Relaxed structures: BaSrCuO3

Biaxial strain was applied to BaSrCuO3 in the (001) plane. Positive strain is tensile. Indices refer to the conventional cell of the ordered crystal (Imm2). The atoms and the rest of the lattice relaxed, so that the only stress is the imposed one.

BaSrCuO3 (Imm2), -2% biaxial strain in the (001) plane, relaxed in PBE (VASP):
{"group": "Imm2", "cell": {"a": 3.64, "b": 4.015, "c": 13.155}, "sites": [["Ba", "2b", 0, 0.5, 0.3514], ["Cu", "2b", 0, 0.5, 0.9996], ["O", "2a", 0, 0, 0.0056], ["O", "2b", 0, 0.5, 0.148], ["O", "2b", 0, 0.5, 0.8468], ["Sr", "2b", 0, 0.5, 0.6426]]}

BaSrCuO3 (Imm2), -1% biaxial strain in the (001) plane, relaxed in PBE (VASP):
{"group": "Imm2", "cell": {"a": 3.677, "b": 4.056, "c": 13.049}, "sites": [["Ba", "2b", 0, 0.5, 0.3516], ["Cu", "2b", 0, 0.5, 0.9993], ["O", "2a", 0, 0, 0.0057], ["O", "2b", 0, 0.5, 0.1481], ["O", "2b", 0, 0.5, 0.8462], ["Sr", "2b", 0, 0.5, 0.6429]]}

BaSrCuO3 (Imm2), +1% biaxial strain in the (001) plane, relaxed in PBE (VASP):
{"group": "Imm2", "cell": {"a": 3.752, "b": 4.138, "c": 12.859}, "sites": [["Ba", "2a", 0, 0, 0.3521], ["Cu", "2a", 0, 0, 0.999], ["O", "2a", 0, 0, 0.1483], ["O", "2a", 0, 0, 0.8453], ["O", "2b", 0, 0.5, 0.0059], ["Sr", "2a", 0, 0, 0.6433]]}

BaSrCuO3 (Imm2), +2% biaxial strain in the (001) plane, relaxed in PBE (VASP):
{"group": "Imm2", "cell": {"a": 3.789, "b": 4.179, "c": 12.772}, "sites": [["Ba", "2b", 0, 0.5, 0.3524], ["Cu", "2b", 0, 0.5, 0.9988], ["O", "2a", 0, 0, 0.0059], ["O", "2b", 0, 0.5, 0.1484], ["O", "2b", 0, 0.5, 0.8449], ["Sr", "2b", 0, 0.5, 0.6435]]}

BaSrCuO3 (Imm2), +2% biaxial strain in the (001) plane, other dimensions held, relaxed in PBE (VASP):
{"group": "Imm2", "cell": {"a": 3.789, "b": 4.179, "c": 12.95}, "sites": [["Ba", "2b", 0, 0.5, 0.3523], ["Cu", "2b", 0, 0.5, 0.9991], ["O", "2a", 0, 0, 0.0058], ["O", "2b", 0, 0.5, 0.1479], ["O", "2b", 0, 0.5, 0.8461], ["Sr", "2b", 0, 0.5, 0.6427]]}
